Crystal record: Cu2MgHfSe4 (P-3m1)

This crystal was derived from Cu2ZnSiO4 (P-3m1; itself made from CuInO2 by substitution) by replacing Zn by Mg, then replacing Si by Hf, then replacing O by Se.

Method
Structure relaxed by PBEsol in the program Quantum ESPRESSO. Relaxed separately: the machine-learned potential MACE-MPA-0.

Computing times, on virtual CPUs of a shared server
Method | k-points | One run
PBEsol (Quantum ESPRESSO) | 11×11×3 | 4.5 min on 8 CPUs
r2SCAN (VASP) | 11×11×3 | not given
MACE-MPA-0 | n/a | under 1 s on 1 CPU
One run is the wall time to compute the 8-atom cell from scratch, at fixed geometry with those k-points, plus any analysis of its bands, orbitals and charges, which differs between methods.

A machine-learned potential finds that this structure, once disturbed, distorts and gains at least 178 meV per atom. The density of states is a broadened average over interpolated bands, and can be 20% or more from the value at the Fermi level itself.

Structure
{"space_group": "P-3m1 (No. 164)", "abc_angstrom": [3.757, 3.757, 15.047], "angles": [90, 90, 120], "sites": [["Se", "2d", 0.3333, 0.6667, 0.1], ["Se", "2d", 0.3333, 0.6667, 0.3962], ["Hf", "1b", 0, 0, 0.5], ["Cu", "2d", 0.3333, 0.6667, 0.2465], ["Mg", "1a", 0, 0, 0]]}

Properties
Property | Method and value
Formation energy (eV/atom) | PBEsol gives −0.534, MACE-MPA-0 gives −0.620
Volume per atom (Å³) | PBEsol gives 23.00, MACE-MPA-0 gives 24.60
Bulk modulus (GPa) | MACE-MPA-0 gives 51
Density of states at E_F (states/eV per atom) | PBEsol gives 0.45

It has no band gap in PBEsol, and the states at the Fermi level are mainly Se p and Hf d.

Stability
At 0 K, MACE-MPA-0 finds no imaginary vibration in a supercell of 32 atoms.